Trigonal RbBrCl2 from first principles

The starting structure is a calculated one from the Alexandria database (agm002332143).

Method
Structure relaxed by HSE06 in the program VASP. Also run on that structure: G0W0@PBE (ABINIT). Relaxed separately: r2SCAN (VASP) and the machine-learned potential PET-OMAD-S.

Computing times, on virtual CPUs of a shared AMD EPYC server
Method | k-points | One run
HSE06 (VASP) | 3×3×3 | not given
r2SCAN (VASP) | 7×7×7 | not given
rMGGAC (VASP) | 7×7×7 | not given
rSCAN (Quantum ESPRESSO) | 7×7×7 | 4.2 min on 1 CPU
RS-DDH (VASP) | 4×4×4 | not given
G0W0@PBE (ABINIT) | 3×3×3 | not given
evGW@r2SCAN (VASP) | 4×4×4 | not given
G0W0+BSE (VASP) | 7×7×7 | not given
PET-OMAD-S | n/a | under 1 s on 1 CPU
One run is the wall time to compute the 4-atom cell from scratch, at fixed geometry with those k-points, plus any analysis of its bands, orbitals and charges, which differs between methods. One run of RS-DDH (VASP) leaves out the run for its permittivity. Semilocal runs correct the energies, forces and stresses of HSE06 (VASP) for a coarse k-mesh, and a single run's time leaves them out. The time of a method with +BSE in its name includes its semilocal bands and screening, but not the run whose gap it borrows.

The G0W0@PBE k-mesh misses a band edge, which was reached by a step of 0.38 eV along the r2SCAN bands. The formation energy's elemental references include the Br2 molecule. The HSE06 k-mesh is coarse, which can put its gap about 0.05 eV off.

Structure
data_RbBrCl2
_symmetry_space_group_name_H-M 'R-3m'
_symmetry_Int_Tables_number 166
_cell_length_a 6.177
_cell_length_b 6.177
_cell_length_c 11.699
_cell_angle_alpha 90
_cell_angle_beta 90
_cell_angle_gamma 120
loop_
_atom_site_label
_atom_site_fract_x
_atom_site_fract_y
_atom_site_fract_z
Cl1 0 0 0.2965
Br1 0 0 0.5
Rb1 0 0 0

Properties
Property | Method and value
Band gap (eV) | HSE06 gives 3.77, G0W0@PBE gives 5.03, r2SCAN gives 2.60
Formation energy (eV/atom) | HSE06 gives −1.085, r2SCAN gives −1.252, PET-OMAD-S gives −1.129
Volume per atom (Å³) | HSE06 gives 32.21, r2SCAN gives 30.57, PET-OMAD-S gives 29.84
Bulk modulus (GPa) | PET-OMAD-S gives 12
Harmonic-mean electron mass (m_e) | HSE06 gives 0.962, r2SCAN gives 1.154
Harmonic-mean hole mass (m_e) | HSE06 gives 2.30

In HSE06 the gap is indirect. evGW@r2SCAN tends to overestimate gaps. The self-consistent evGW@r2SCAN in the program VASP gives a band gap of 6.14 eV. Local-orbital LDA in the program SIESTA disagrees on the harmonic-mean hole mass, giving 1.44 m_e. Excitons were added by the Bethe-Salpeter equation (G0W0+BSE, in VASP), on r2SCAN bands moved rigidly to the gap of G0W0@PBE. In tests, such excitons' binding energies lay 10 to 90% above those of published calculations. The ions are held still. In a polar crystal their screening weakens the real binding, at times severalfold if it is well under 1 eV. Too narrow a borrowed gap puts the excitons too low by as much, and an index too high. In G0W0+BSE, the lowest direct exciton's binding energy is 2.68 eV and the lowest bright exciton's energy is 4.37 eV. The binding energy counts from the smallest direct gap, and that exciton is dark or weak.

Stability
At 0 K, PBEsol in the program GPAW finds no imaginary vibration at the zone centre.